Relaxed structures: TaWS3Se

The amount of P in TaWS3Se was varied, by putting it in place of one S atom (site 1 of 3) in cells of 24 and 12 atoms. In each cell the atoms and the lattice relaxed.

TaWS3Se (P3m1), relaxed in LDA (SIESTA):
{"group": "P3m1", "cell": {"a": 3.232, "c": 11.973}, "sites": [["S", "1a", 0, 0, 0.1154], ["S", "1c", "2/3", "1/3", 0.622], ["S", "1c", "2/3", "1/3", 0.8833], ["Se", "1a", 0, 0, 0.3851], ["Ta", "1a", 0, 0, 0.7528], ["W", "1c", "2/3", "1/3", 0.2415]]}

P substituting for S (site 1 of 3) in TaWS3Se (P3m1), 8.33% P, relaxed in r2SCAN+D3(BJ) (VASP):
{"group": "P3m1", "cell": {"a": 6.571, "c": 12.41}, "sites": [["P", "1a", 0, 0, 0.6216], ["S", "1a", 0, 0, 0.8821], ["S", "1c", "2/3", "1/3", 0.122], ["S", "3d", 0.0003, 0.5002, 0.6272], ["S", "3d", 0.0007, 0.5003, 0.8775], ["S", "3d", 0.1668, 0.3336, 0.122], ["Se", "1c", "2/3", "1/3", 0.3787], ["Se", "3d", 0.1664, 0.3329, 0.3787], ["Ta", "1c", "2/3", "1/3", 0.7532], ["Ta", "3d", 0.1617, 0.3234, 0.7512], ["W", "1a", 0, 0, 0.2429], ["W", "3d", 0.5, 0, 0.2431]]}

P substituting for S (site 1 of 3) in TaWS3Se (P3m1), 8.33% P, relaxed in PBE+D3(BJ) (VASP):
{"group": "P3m1", "cell": {"a": 6.526, "c": 12.122}, "sites": [["P", "1a", 0, 0, 0.6174], ["S", "1a", 0, 0, 0.8841], ["S", "1c", "2/3", "1/3", 0.1185], ["S", "3d", 0, 0.5, 0.8818], ["S", "3d", 0.1669, 0.3337, 0.1183], ["S", "3d", 0.5001, 0.0001, 0.6217], ["Se", "1c", "2/3", "1/3", 0.3841], ["Se", "3d", 0.1661, 0.3323, 0.3842], ["Ta", "1c", "2/3", "1/3", 0.7523], ["Ta", "3d", 0.164, 0.3281, 0.7508], ["W", "1a", 0, 0, 0.243], ["W", "3d", 0, 0.5, 0.2434]]}

P substituting for S (site 1 of 3) in TaWS3Se (P3m1), 8.33% P, relaxed in LDA (SIESTA):
{"group": "P3m1", "cell": {"a": 6.471, "c": 11.917}, "sites": [["P", "1a", 0, 0, 0.6177], ["S", "1a", 0, 0, 0.8857], ["S", "1c", "2/3", "1/3", 0.1154], ["S", "3d", 0, 0.5, 0.8837], ["S", "3d", 0.1668, 0.3336, 0.1152], ["S", "3d", 0.5001, 0.0003, 0.6216], ["Se", "1c", "2/3", "1/3", 0.3861], ["Se", "3d", 0.1662, 0.3324, 0.3861], ["Ta", "1c", "2/3", "1/3", 0.7531], ["Ta", "3d", 0.1644, 0.3288, 0.7517], ["W", "1a", 0, 0, 0.2414], ["W", "3d", 0.5, 0.0001, 0.2418]]}

P substituting for S (site 1 of 3) in TaWS3Se (P3m1), 16.7% P, relaxed in r2SCAN+D3(BJ) (VASP):
12
Lattice="3.2889 0 0 -1.6444 2.8483 0 0 0 24.8456" pbc="T T T"
S 0 0 1.526
W 1.644 0.949 3.031
Se 0 0 4.712
P 1.644 0.949 7.779
Ta 0 0 9.311
S 1.644 0.949 10.943
S 0 0 13.93
W 1.644 0.949 15.428
Se 0 0 17.111
S 1.644 0.949 20.204
Ta 0 0 21.77
S 1.644 0.949 23.329

P substituting for S (site 1 of 3) in TaWS3Se (P3m1), 16.7% P, relaxed in PBE+D3(BJ) (VASP):
12
Lattice="3.2563 0 0 -1.6281 2.82 0 0 0 24.3206" pbc="T T T"
S 0 0 1.46
W 1.628 0.94 2.98
Se 0 0 4.693
P 1.628 0.94 7.495
Ta 0 0 9.108
S 1.628 0.94 10.737
S 0 0 13.586
W 1.628 0.94 15.101
Se 0 0 16.812
S 1.628 0.94 19.734
Ta 0 0 21.319
S 1.628 0.94 22.898

P substituting for S (site 1 of 3) in TaWS3Se (P3m1), 16.7% P, relaxed in LDA (SIESTA):
12
Lattice="3.2264 0 0 -1.6132 2.7941 0 0 0 23.9582" pbc="T T T"
S 0 0 1.382
W 1.613 0.931 2.893
Se 0 0 4.621
P 1.613 0.931 7.382
Ta 0 0 8.999
S 1.613 0.931 10.609
S 0 0 13.369
W 1.613 0.931 14.879
Se 0 0 16.604
S 1.613 0.931 19.436
Ta 0 0 21.004
S 1.613 0.931 22.57
